Hg2Zn2Se2TeS (R3m)

Hg2Zn2Se2TeS was derived from CdZnSeTe (R3m; itself made from CdTe by substitution) by replacing Cd by Hg, then replacing 50% of the Te by S in an ordered pattern. Its cell repeats the parent's along one axis only, so it is a superlattice, whose gap and energy can be far from those of a well-mixed alloy.

Method
Structure relaxed by PBE in our DFT code. Also run on that structure: the hybrid HSE03 (VASP). Relaxed separately: the machine-learned potential SevenNet-l3i5 and r2SCAN+D3(BJ) (our DFT code).

Computing times, on virtual CPUs of a shared Intel Xeon (Granite Rapids) server
Method | k-points | One run
PBE (our DFT code) | 4×4×4 | 45 s on 1 CPU
r2SCAN+D3(BJ) (our DFT code) | 4×4×4 | 31 s on 1 CPU
HSE03 (VASP) | 2×2×2 | not given
SevenNet-l3i5 | n/a | under 1 s on 1 CPU
One run is the wall time to compute the 8-atom cell from scratch, at fixed geometry with those k-points, plus any analysis of its bands, orbitals and charges, which differs between methods.

Spin-orbit coupling is left out of the properties listed below, though the crystal holds Hg and Te. The formation energy's elemental references include the S8 molecule. A review of the runs doubts the shear modulus and Debye temperature from elasticity from PBE (our DFT code), as the k-mesh, or the interpolation on it, may be too coarse.

Structure
data_Hg2Zn2Se2TeS
_symmetry_space_group_name_H-M 'R3m'
_symmetry_Int_Tables_number 160
_cell_length_a 4.279
_cell_length_b 4.279
_cell_length_c 41.87
_cell_angle_alpha 90
_cell_angle_beta 90
_cell_angle_gamma 120
loop_
_atom_site_label
_atom_site_fract_x
_atom_site_fract_y
_atom_site_fract_z
Zn1 0 0 0.2538
Zn2 0 0 0.7466
Se1 0 0 0.3124
Se2 0 0 0.8055
Hg1 0 0 0.0043
Hg2 0 0 0.4972
S1 0 0 0.0656
Te1 0 0 0.5646

Stability
At 0 K, PBE finds no imaginary vibration at the zone centre.

Properties
Property | PBE | HSE03 | SevenNet-l3i5 | r2SCAN+D3(BJ)
Band gap (eV) | 0.00 | 0.43 | n/a | 0.15
Formation energy (eV/atom) | −0.358 | n/a | −0.376 | −0.440
Volume per atom (Å³) | 27.66 | n/a | 27.69 | 26.21
Bulk modulus (GPa) | 46 | n/a | 45 | 56
Shear modulus (GPa) | n/a | n/a | 15 | 19
Debye temperature from elasticity (K) | n/a | n/a | 171 | 188

It has no band gap in PBE.